Relaxed structures: SnFBr

Sheets with different numbers of (001) layers were taken from layered SnFBr, stacked as in the bulk. Indices refer to the conventional cell of the ordered crystal (P21/m). Each sheet stands free in vacuum, and its atoms and in-plane lattice relaxed.

SnFBr (P21/m), relaxed in r2SCAN+rVV10:
{"group": "P2_1/m", "cell": {"a": 6.19, "b": 4.343, "c": 6.359, "beta": 117.53}, "sites": [["Br", "2e", 0.267, 0.25, 0.7325], ["F", "2e", 0.1221, 0.75, 0.0491], ["Sn", "2e", 0.2828, 0.25, 0.1575]]}

A sheet of SnFBr (P21/m), 1 layer, unstable to distortion according to a learned potential, relaxed in r2SCAN+rVV10:
6
Lattice="4.4083 0 0 0 6.1857 0 0 0 16.2681" pbc="T T F"
Br 3.306 3.787 6.457
Sn 3.306 0.154 6.629
F 1.102 6.179 7.469
F 3.306 0.007 8.799
Sn 1.102 6.031 9.64
Br 1.102 2.399 9.811

A sheet of SnFBr (P21/m), 1 layer, unstable to distortion according to a learned potential, relaxed in rVV10:
6
Lattice="4.5051 0 0 0 6.0193 0 0 0 16.2681" pbc="T T F"
Br 3.379 3.485 6.395
Sn 3.379 0.095 6.596
F 1.126 0.014 7.432
F 3.379 6.005 8.837
Sn 1.126 5.924 9.672
Br 1.126 2.535 9.873

A sheet of SnFBr (P21/m), 2 layers, relaxed in r2SCAN+rVV10:
12
Lattice="4.3322 0 0 0 5.907 0 0 0 22.0282" pbc="T T F"
Sn 3.249 1.689 6.504
F 1.083 1.461 7.218
Br 3.249 4.239 7.22
F 3.249 1.151 8.545
Sn 1.083 0.309 9.308
Br 1.083 2.783 10.462
Br 3.249 5.693 11.567
Sn 3.249 2.26 12.721
F 1.083 1.418 13.483
F 3.249 1.109 14.81
Br 1.083 4.238 14.808
Sn 1.083 0.88 15.524

A sheet of SnFBr (P21/m), 2 layers, relaxed in rVV10:
12
Lattice="4.4173 0 0 0 5.9168 0 0 0 22.0282" pbc="T T F"
Sn 3.313 1.643 6.475
F 1.104 1.384 7.121
Br 3.313 4.292 7.197
F 3.313 1.165 8.572
Sn 1.104 0.222 9.321
Br 1.104 2.823 10.475
Br 3.313 5.667 11.554
Sn 3.313 2.351 12.708
F 1.104 1.409 13.456
Br 1.104 4.198 14.831
F 3.313 1.19 14.907
Sn 1.104 0.93 15.553

A sheet of SnFBr (P21/m), 3 layers, relaxed in r2SCAN+rVV10:
18
Lattice="4.3363 0 0 0 5.9357 0 0 0 27.7882" pbc="T T F"
Sn 3.252 3.197 6.306
F 1.084 2.967 7.033
Br 3.252 5.736 7.01
F 3.252 2.633 8.347
Sn 1.084 1.842 9.105
Br 1.084 4.255 10.295
Br 3.252 1.23 11.415
Sn 3.252 3.591 12.685
F 1.084 2.9 13.297
F 3.252 2.263 14.491
Sn 1.084 1.573 15.103
Br 1.084 3.934 16.373
Br 3.252 0.909 17.493
Sn 3.252 3.321 18.684
F 1.084 2.53 19.441
F 3.252 2.197 20.755
Br 1.084 5.364 20.779
Sn 1.084 1.967 21.482

A sheet of SnFBr (P21/m), 3 layers, relaxed in rVV10:
18
Lattice="4.4202 0 0 0 5.9335 0 0 0 27.7882" pbc="T T F"
Sn 3.315 2.995 6.224
F 1.105 2.734 6.89
Br 3.315 5.628 6.919
F 3.315 2.481 8.324
Sn 1.105 1.62 9.07
Br 1.105 4.152 10.227
Br 3.315 1.052 11.38
Sn 3.315 3.542 12.591
F 1.105 2.922 13.28
F 3.315 2.24 14.508
Sn 1.105 1.62 15.197
Br 1.105 4.11 16.409
Br 3.315 1.01 17.561
Sn 3.315 3.542 18.718
F 1.105 2.68 19.464
F 3.315 2.428 20.898
Br 1.105 5.467 20.87
Sn 1.105 2.166 21.564
